Relaxed structures: Al5P4Sb

Biaxial strain was applied to Al5P4Sb in the (0001) plane. Positive strain is tensile. Indices refer to the conventional cell of the ordered crystal (R3m). The atoms and the rest of the lattice relaxed, so that the only stress is the imposed one.

Al5P4Sb (R3m), -0.5% biaxial strain in the (0001) plane, relaxed in r2SCAN (VASP):
{"group": "R3m", "cell": {"a": 3.943, "c": 48.877}, "sites": [["Al", "3a", 0, 0, 0.2025], ["Al", "3a", 0, 0, 0.3943], ["Al", "3a", 0, 0, 0.5999], ["Al", "3a", 0, 0, 0.8052], ["Al", "3a", 0, 0, 0.9972], ["P", "3a", 0, 0, 0.1539], ["P", "3a", 0, 0, 0.346], ["P", "3a", 0, 0, 0.5513], ["P", "3a", 0, 0, 0.9487], ["Sb", "3a", 0, 0, 0.751]]}

Al5P4Sb (R3m), -0.5% biaxial strain in the (0001) plane, relaxed in PBEsol (VASP):
{"group": "R3m", "cell": {"a": 3.935, "c": 48.898}, "sites": [["Al", "3a", 0, 0, 0.003], ["Al", "3a", 0, 0, 0.1945], ["Al", "3a", 0, 0, 0.4002], ["Al", "3a", 0, 0, 0.606], ["Al", "3a", 0, 0, 0.7974], ["P", "3a", 0, 0, 0.0514], ["P", "3a", 0, 0, 0.4487], ["P", "3a", 0, 0, 0.6542], ["P", "3a", 0, 0, 0.846], ["Sb", "3a", 0, 0, 0.2487]]}

Al5P4Sb (R3m), +0.5% biaxial strain in the (0001) plane, relaxed in r2SCAN (VASP):
{"group": "R3m", "cell": {"a": 3.982, "c": 48.637}, "sites": [["Al", "3a", 0, 0, 0.2026], ["Al", "3a", 0, 0, 0.3945], ["Al", "3a", 0, 0, 0.6], ["Al", "3a", 0, 0, 0.8053], ["Al", "3a", 0, 0, 0.9974], ["P", "3a", 0, 0, 0.1538], ["P", "3a", 0, 0, 0.3459], ["P", "3a", 0, 0, 0.5512], ["P", "3a", 0, 0, 0.9486], ["Sb", "3a", 0, 0, 0.7508]]}

Al5P4Sb (R3m), +0.5% biaxial strain in the (0001) plane, relaxed in PBEsol (VASP):
{"group": "R3m", "cell": {"a": 3.974, "c": 48.617}, "sites": [["Al", "3a", 0, 0, 0.0027], ["Al", "3a", 0, 0, 0.1945], ["Al", "3a", 0, 0, 0.4], ["Al", "3a", 0, 0, 0.6057], ["Al", "3a", 0, 0, 0.7973], ["P", "3a", 0, 0, 0.0515], ["P", "3a", 0, 0, 0.4488], ["P", "3a", 0, 0, 0.6543], ["P", "3a", 0, 0, 0.8461], ["Sb", "3a", 0, 0, 0.249]]}

Al5P4Sb (R3m), +1% biaxial strain in the (0001) plane, relaxed in r2SCAN (VASP):
{"group": "R3m", "cell": {"a": 4.002, "c": 48.521}, "sites": [["Al", "3a", 0, 0, 0.0025], ["Al", "3a", 0, 0, 0.1946], ["Al", "3a", 0, 0, 0.4], ["Al", "3a", 0, 0, 0.6054], ["Al", "3a", 0, 0, 0.7973], ["P", "3a", 0, 0, 0.0515], ["P", "3a", 0, 0, 0.4489], ["P", "3a", 0, 0, 0.6542], ["P", "3a", 0, 0, 0.8463], ["Sb", "3a", 0, 0, 0.2493]]}

Al5P4Sb (R3m), +1% biaxial strain in the (0001) plane, relaxed in PBEsol (VASP):
{"group": "R3m", "cell": {"a": 3.994, "c": 48.484}, "sites": [["Al", "3a", 0, 0, 0.0026], ["Al", "3a", 0, 0, 0.1944], ["Al", "3a", 0, 0, 0.3999], ["Al", "3a", 0, 0, 0.6056], ["Al", "3a", 0, 0, 0.7972], ["P", "3a", 0, 0, 0.0516], ["P", "3a", 0, 0, 0.4489], ["P", "3a", 0, 0, 0.6543], ["P", "3a", 0, 0, 0.8462], ["Sb", "3a", 0, 0, 0.2491]]}

Al5P4Sb (R3m), +1% biaxial strain in the (0001) plane, other dimensions held, relaxed in r2SCAN (VASP):
{"group": "R3m", "cell": {"a": 4.002, "c": 48.754}, "sites": [["Al", "3a", 0, 0, 0.0026], ["Al", "3a", 0, 0, 0.1947], ["Al", "3a", 0, 0, 0.4], ["Al", "3a", 0, 0, 0.6055], ["Al", "3a", 0, 0, 0.7974], ["P", "3a", 0, 0, 0.0514], ["P", "3a", 0, 0, 0.4488], ["P", "3a", 0, 0, 0.6541], ["P", "3a", 0, 0, 0.8462], ["Sb", "3a", 0, 0, 0.2493]]}

Al5P4Sb (R3m), +1% biaxial strain in the (0001) plane, other dimensions held, relaxed in PBEsol (VASP):
{"group": "R3m", "cell": {"a": 3.994, "c": 48.755}, "sites": [["Al", "3a", 0, 0, 0.0027], ["Al", "3a", 0, 0, 0.1945], ["Al", "3a", 0, 0, 0.4], ["Al", "3a", 0, 0, 0.6056], ["Al", "3a", 0, 0, 0.7973], ["P", "3a", 0, 0, 0.0515], ["P", "3a", 0, 0, 0.4488], ["P", "3a", 0, 0, 0.6543], ["P", "3a", 0, 0, 0.8462], ["Sb", "3a", 0, 0, 0.2491]]}
